Relaxed structures: MgZn2O3

In MgZn2O3, every O atom was replaced by S or Te. Each began in the structure of MgZn2O3, and the atoms and the lattice relaxed within its symmetry.

MgZn2O3 (Cmc21), relaxed in r2SCAN:
{"group": "Cmc2_1", "cell": {"a": 3.253, "b": 16.821, "c": 5.179}, "sites": [["Mg", "4a", 0, 0.2223, 0.9985], ["O", "4a", 0, 0.1113, 0.1182], ["O", "4a", 0, 0.2235, 0.6173], ["O", "4a", 0, 0.4438, 0.1201], ["Zn", "4a", 0, 0.1117, 0.5013], ["Zn", "4a", 0, 0.445, 0.5037]]}

MgZn2S3 (Cmc21), relaxed in r2SCAN:
{"group": "Cmc2_1", "cell": {"a": 3.871, "b": 20.241, "c": 6.303}, "sites": [["Mg", "4a", 0, 0.2207, 0.9992], ["S", "4a", 0, 0.1061, 0.1251], ["S", "4a", 0, 0.217, 0.6136], ["S", "4a", 0, 0.4448, 0.1254], ["Zn", "4a", 0, 0.1073, 0.497], ["Zn", "4a", 0, 0.4468, 0.4987]]}

MgZn2S3 (Cmc21), relaxed in PBEsol:
{"group": "Cmc2_1", "cell": {"a": 3.849, "b": 20.182, "c": 6.263}, "sites": [["Mg", "4a", 0, 0.2204, 0.0004], ["S", "4a", 0, 0.1054, 0.1253], ["S", "4a", 0, 0.2162, 0.6126], ["S", "4a", 0, 0.4449, 0.1254], ["Zn", "4a", 0, 0.1068, 0.497], ["Zn", "4a", 0, 0.447, 0.4984]]}

MgZn2Te3 (Cmc21), relaxed in r2SCAN:
{"group": "Cmc2_1", "cell": {"a": 4.383, "b": 23.027, "c": 7.195}, "sites": [["Mg", "4a", 0, 0.2209, 0.9984], ["Te", "4a", 0, 0.1059, 0.1262], ["Te", "4a", 0, 0.2155, 0.6137], ["Te", "4a", 0, 0.4453, 0.1266], ["Zn", "4a", 0, 0.1062, 0.4957], ["Zn", "4a", 0, 0.4469, 0.4986]]}

MgZn2Te3 (Cmc21), relaxed in PBEsol:
{"group": "Cmc2_1", "cell": {"a": 4.349, "b": 22.923, "c": 7.132}, "sites": [["Mg", "4a", 0, 0.2209, 0.5], ["Te", "4a", 0, 0.1054, 0.374], ["Te", "4a", 0, 0.2144, 0.887], ["Te", "4a", 0, 0.4456, 0.3736], ["Zn", "4a", 0, 0.1055, 0.0046], ["Zn", "4a", 0, 0.4469, 0.0018]]}
